Relaxed structures: YWN3

Hydrostatic pressure was applied to YWN3. The atoms and the lattice relaxed at each pressure.

YWN3 (C2/c), relaxed in HSE06 (VASP):
{"group": "C2/c", "cell": {"a": 11.042, "b": 9.531, "c": 6.246, "beta": 111.9}, "sites": [["N", "8f", 0.1112, 0.1084, 0.1546], ["N", "8f", 0.1315, 0.2441, 0.6583], ["N", "8f", 0.1444, 0.4916, 0.4328], ["W", "8f", 0.2091, 0.4102, 0.7272], ["Y", "4e", 0, 0.0898, 0.75], ["Y", "4e", 0, 0.2904, 0.25]]}

YWN3 (C2/c), relaxed in PBEsol (VASP):
{"group": "C2/c", "cell": {"a": 10.947, "b": 9.361, "c": 6.209, "beta": 111.15}, "sites": [["N", "8f", 0.1094, 0.1109, 0.1517], ["N", "8f", 0.1342, 0.2379, 0.6508], ["N", "8f", 0.1407, 0.4974, 0.9469], ["W", "8f", 0.2096, 0.4088, 0.7342], ["Y", "4e", 0, 0.0884, 0.75], ["Y", "4e", 0, 0.2962, 0.25]]}

YWN3 (C2/c), at 2.5 GPa, relaxed in HSE06 (VASP):
{"group": "C2/c", "cell": {"a": 10.879, "b": 9.318, "c": 6.167, "beta": 110.59}, "sites": [["N", "8f", 0.1105, 0.1113, 0.1516], ["N", "8f", 0.1352, 0.2384, 0.6495], ["N", "8f", 0.1406, 0.493, 0.9545], ["W", "8f", 0.2094, 0.4079, 0.7371], ["Y", "4e", 0, 0.0882, 0.75], ["Y", "4e", 0, 0.2992, 0.25]]}

YWN3 (C2/c), at 2.5 GPa, relaxed in PBEsol (VASP):
{"group": "C2/c", "cell": {"a": 10.751, "b": 9.124, "c": 6.071, "beta": 109.01}, "sites": [["N", "8f", 0.1093, 0.1136, 0.1484], ["N", "8f", 0.1364, 0.4762, 0.9763], ["N", "8f", 0.138, 0.234, 0.6375], ["W", "8f", 0.2099, 0.4067, 0.7461], ["Y", "4e", 0, 0.0883, 0.75], ["Y", "4e", 0, 0.3085, 0.25]]}

YWN3 (C2/c), at 2.5 GPa, relaxed in r2SCAN (VASP):
{"group": "C2/c", "cell": {"a": 10.833, "b": 9.265, "c": 6.128, "beta": 109.4}, "sites": [["N", "8f", 0.1107, 0.1126, 0.1499], ["N", "8f", 0.1365, 0.2366, 0.6422], ["N", "8f", 0.1385, 0.4819, 0.9701], ["W", "8f", 0.2094, 0.4069, 0.7434], ["Y", "4e", 0, 0.0881, 0.75], ["Y", "4e", 0, 0.3051, 0.25]]}

YWN3 (C2/c), at 5 GPa, relaxed in HSE06 (VASP):
{"group": "C2/c", "cell": {"a": 10.723, "b": 9.139, "c": 6.051, "beta": 108.89}, "sites": [["N", "8f", 0.1105, 0.1133, 0.149], ["N", "8f", 0.1373, 0.4766, 0.9776], ["N", "8f", 0.138, 0.2356, 0.6393], ["W", "8f", 0.2097, 0.4062, 0.7465], ["Y", "4e", 0, 0.088, 0.75], ["Y", "4e", 0, 0.3085, 0.25]]}

YWN3 (C2/c), at 5 GPa, relaxed in PBEsol (VASP):
{"group": "C2/c", "cell": {"a": 10.656, "b": 9.003, "c": 5.988, "beta": 108.01}, "sites": [["N", "8f", 0.1091, 0.114, 0.1469], ["N", "8f", 0.1344, 0.4675, 0.9878], ["N", "8f", 0.1403, 0.2326, 0.6319], ["W", "8f", 0.2102, 0.4061, 0.7505], ["Y", "4e", 0, 0.0892, 0.75], ["Y", "4e", 0, 0.3135, 0.25]]}

YWN3 (C2/c), at 5 GPa, relaxed in r2SCAN (VASP):
{"group": "C2/c", "cell": {"a": 10.715, "b": 9.143, "c": 6.03, "beta": 108.13}, "sites": [["N", "8f", 0.1107, 0.1134, 0.148], ["N", "8f", 0.1363, 0.4709, 0.9863], ["N", "8f", 0.1384, 0.2354, 0.6354], ["W", "8f", 0.2095, 0.406, 0.7499], ["Y", "4e", 0, 0.0884, 0.75], ["Y", "4e", 0, 0.3112, 0.25]]}

YWN3 (C2/c), at 7.5 GPa, relaxed in HSE06 (VASP):
{"group": "C2/c", "cell": {"a": 10.632, "b": 9.035, "c": 5.976, "beta": 107.96}, "sites": [["N", "8f", 0.1103, 0.1137, 0.1475], ["N", "8f", 0.1357, 0.4688, 0.9883], ["N", "8f", 0.1398, 0.2345, 0.6344], ["W", "8f", 0.2099, 0.4057, 0.7506], ["Y", "4e", 0, 0.0887, 0.75], ["Y", "4e", 0, 0.3128, 0.25]]}

YWN3 (C2/c), at 7.5 GPa, relaxed in PBEsol (VASP):
{"group": "C2/c", "cell": {"a": 10.609, "b": 8.886, "c": 5.942, "beta": 107.6}, "sites": [["N", "8f", 0.1085, 0.1143, 0.1458], ["N", "8f", 0.1332, 0.4637, 0.9903], ["N", "8f", 0.1429, 0.2305, 0.6291], ["W", "8f", 0.211, 0.406, 0.7512], ["Y", "4e", 0, 0.0906, 0.75], ["Y", "4e", 0, 0.3162, 0.25]]}

YWN3 (C2/c), at 7.5 GPa, relaxed in r2SCAN (VASP):
{"group": "C2/c", "cell": {"a": 10.653, "b": 9.044, "c": 5.976, "beta": 107.59}, "sites": [["N", "8f", 0.1103, 0.1138, 0.1469], ["N", "8f", 0.135, 0.4661, 0.9918], ["N", "8f", 0.1403, 0.234, 0.6322], ["W", "8f", 0.2099, 0.4056, 0.7519], ["Y", "4e", 0, 0.0891, 0.75], ["Y", "4e", 0, 0.3141, 0.25]]}
